Orthorhombic MgHg2S3 from first principles

The starting structure is a calculated one from the Alexandria database (agm005664345).

Structure relaxed by r2SCAN in our DFT code. Also run on that structure: the hybrid HSE06 (our DFT code).

Computing times, on virtual CPUs of a shared AMD EPYC server
Method | k-points | One run
r2SCAN (our DFT code) | 6×6×6 | 91 s on 1 CPU
MVS (VASP) | 6×6×6 | not given
GLLB-SC (GPAW) | 6×6×6 | not given
HISS (our DFT code) | 4×4×4 | 2 min on 1 CPU
HSE06 (our DFT code) | 4×4×4 | 2.2 min on 1 CPU
One run is the wall time to compute the 6-atom cell from scratch, at fixed geometry with those k-points, plus any analysis of its bands, orbitals and charges, which differs between methods.

Spin-orbit coupling is left out of the properties listed below, though the crystal holds Hg. The formation energy's elemental references include the S8 molecule. For the thermal conductivity, force constants were fitted to randomly displaced supercells, with k-meshes of their own, for the phonons' Boltzmann equation with three-phonon, four-phonon and isotope scattering. The crystal is perfect, ordered and at its 0 K volume, and conduction and scattering by electrons are left out. With r2SCAN or PBEsol, half of about 90 measured crystals came within a fifth and nine in ten within a factor of 2, not counting the softest and most anharmonic, for which no value is given. Heat that tunnels between modes is added, by Wigner's formula. A random alloy can conduct several times less than an ordered one, and tens of times less if its masses differ widely. A learned potential lacks long-range dipole forces, and is typically 10 to 25% from DFT.

The crystal is orthorhombic (Imm2). Its primitive cell in fractional coordinates:
a, b, c = 4.144, 5.81, 7.14 Å; α, β, γ = 65.99°, 106.87°, 90°
Mg 0 0.9999 0
S 0.5 0.7736 0
S 0.1611 0.084 0.3222
S 0.8389 0.4062 0.6778
Hg 0.3349 0.6702 0.6698
Hg 0.6651 0.3401 0.3302

Property | Method and value
Band gap (eV) | r2SCAN gives 0.94, HSE06 gives 1.51
Formation energy (eV/atom) | r2SCAN gives −0.701
Volume per atom (Å³) | r2SCAN gives 24.82
Mean lattice thermal conductivity at 300 K (W/(m K)) | r2SCAN gives 1.29

In r2SCAN the gap is direct; the valence edge is mainly S p; the conduction edge is mainly Hg s and S s. Local-orbital LDA in the program CP2K disagrees on the band gap, giving 0.41 eV. LDA in the program VASP disagrees on the band gap, giving 0.42 eV.

At 0 K, r2SCAN finds no imaginary vibration at the zone centre.